Computed properties of K4BiAsCl12 (R-3m)

K4BiAsCl12 was modelled from K4BiVCl12 (R-3m; itself made from Cs2TiCl6 by substitution) by replacing V by As.

How was it computed?
VASP relaxed the cell in PBEsol, with PBE PAW potentials (Cl, K_sv, As, Bi_d), a 500 eV cutoff, Gaussian smearing of 0.02 eV. A copy was also relaxed with the machine-learned potential MACE-MPA-0.

Computing times, on virtual CPUs of a shared server
Method | k-points | One run
PBEsol (VASP) | 4×4×4 | 2.9 min on 6 CPUs
r2SCAN (VASP) | 4×4×4 | 2.7 min on 12 CPUs
MACE-MPA-0 | n/a | under 1 s on 1 CPU
One run is the wall time to compute the 18-atom cell from scratch, at fixed geometry with those k-points, plus any analysis of its bands, orbitals and charges, which differs between methods.

A machine-learned potential finds that this structure, once disturbed, distorts and gains at least 19 meV per atom.

What does the calculation predict?
Property | Method and value
Formation energy (eV/atom) | PBEsol gives −1.304, MACE-MPA-0 gives −1.409
Volume per atom (Å³) | PBEsol gives 27.79, MACE-MPA-0 gives 31.86

It has no band gap in PBEsol.

What is known of its stability?
At 0 K, MACE-MPA-0 finds it unstable, with imaginary vibration at the zone centre (down to 49i cm⁻¹).

Where are the atoms?
{"space_group": "R-3m (No. 166, hexagonal axes)", "abc_angstrom": [7.162, 7.162, 33.778], "angles": [90, 90, 120], "sites": [["Cl", "18h", 0.5054, 0.0108, 0.1201], ["Cl", "18h", 0.3019, 0.151, 0.0395], ["K", "6c", 0, 0, 0.1337], ["K", "6c", 0, 0, 0.3813], ["As", "3a", 0, 0, 0], ["Bi", "3b", 0, 0, 0.5]]}

Bi has 6 Cl at 2.65 Å; As has 6 Cl at 2.30 Å.